Relaxed structures: Fe5Co3NiPd

A uniaxial stress strained Fe5Co3NiPd along [010]. Positive strain is tensile. Indices refer to the conventional cell of the ordered crystal (Cm). The atoms and the rest of the lattice relaxed, so that the only stress is the imposed one.

Fe5Co3NiPd (Cm), spin-polarized, relaxed in PBEsol (VASP):
{"group": "Cm", "cell": {"a": 11.793, "b": 4.041, "c": 4.965, "beta": 104.22}, "sites": [["Co", "2a", 0.1032, 0, 0.9125], ["Co", "2a", 0.4048, 0.5, 0.1276], ["Co", "2a", 0.4989, 0, 0.5068], ["Fe", "2a", 0.0915, 0, 0.4163], ["Fe", "2a", 0.2044, 0.5, 0.8038], ["Fe", "2a", 0.3084, 0, 0.1595], ["Fe", "2a", 0.4048, 0.5, 0.6407], ["Fe", "2a", 0.4904, 0, 0.9905], ["Ni", "2a", 0.2933, 0, 0.6428], ["Pd", "2a", 0.2004, 0.5, 0.2997]]}

Fe5Co3NiPd (Cm), -0.75% uniaxial strain along [010], spin-polarized, relaxed in PBEsol (VASP):
{"group": "Cm", "cell": {"a": 11.882, "b": 4.01, "c": 4.971, "beta": 104.83}, "sites": [["Co", "2a", 0.1027, 0, 0.9145], ["Co", "2a", 0.4047, 0.5, 0.1256], ["Co", "2a", 0.4991, 0, 0.5079], ["Fe", "2a", 0.0916, 0, 0.4187], ["Fe", "2a", 0.2045, 0.5, 0.8031], ["Fe", "2a", 0.3082, 0, 0.1597], ["Fe", "2a", 0.4049, 0.5, 0.6384], ["Fe", "2a", 0.4904, 0, 0.9915], ["Ni", "2a", 0.2937, 0, 0.6419], ["Pd", "2a", 0.2002, 0.5, 0.2987]]}

Fe5Co3NiPd (Cm), +0.75% uniaxial strain along [010], spin-polarized, relaxed in PBEsol (VASP):
{"group": "Cm", "cell": {"a": 11.724, "b": 4.071, "c": 4.959, "beta": 103.76}, "sites": [["Co", "2a", 0.1035, 0, 0.9111], ["Co", "2a", 0.4049, 0.5, 0.1287], ["Co", "2a", 0.4987, 0, 0.5058], ["Fe", "2a", 0.0915, 0, 0.4146], ["Fe", "2a", 0.2043, 0.5, 0.8044], ["Fe", "2a", 0.3084, 0, 0.1593], ["Fe", "2a", 0.4047, 0.5, 0.642], ["Fe", "2a", 0.4905, 0, 0.9898], ["Ni", "2a", 0.2931, 0, 0.6435], ["Pd", "2a", 0.2005, 0.5, 0.3006]]}

Fe5Co3NiPd (Cm), +1.5% uniaxial strain along [010], spin-polarized, relaxed in PBEsol (VASP):
{"group": "Cm", "cell": {"a": 11.661, "b": 4.101, "c": 4.954, "beta": 103.33}, "sites": [["Co", "2a", 0.1036, 0, 0.9099], ["Co", "2a", 0.405, 0.5, 0.1295], ["Co", "2a", 0.4985, 0, 0.5049], ["Fe", "2a", 0.0916, 0, 0.413], ["Fe", "2a", 0.204, 0.5, 0.8049], ["Fe", "2a", 0.3084, 0, 0.1594], ["Fe", "2a", 0.4046, 0.5, 0.6429], ["Fe", "2a", 0.4907, 0, 0.9893], ["Ni", "2a", 0.293, 0, 0.6445], ["Pd", "2a", 0.2007, 0.5, 0.3016]]}

Fe5Co3NiPd (Cm), +1.5% uniaxial strain along [010], other dimensions held, spin-polarized, relaxed in PBEsol (VASP):
{"group": "Cm", "cell": {"a": 11.795, "b": 4.101, "c": 4.965, "beta": 104.22}, "sites": [["Co", "2a", 0.1034, 0, 0.9116], ["Co", "2a", 0.4045, 0.5, 0.1265], ["Co", "2a", 0.499, 0, 0.5063], ["Fe", "2a", 0.0915, 0, 0.4148], ["Fe", "2a", 0.2041, 0.5, 0.8042], ["Fe", "2a", 0.3086, 0, 0.1614], ["Fe", "2a", 0.4049, 0.5, 0.6403], ["Fe", "2a", 0.4903, 0, 0.9904], ["Ni", "2a", 0.2933, 0, 0.6439], ["Pd", "2a", 0.2004, 0.5, 0.3005]]}
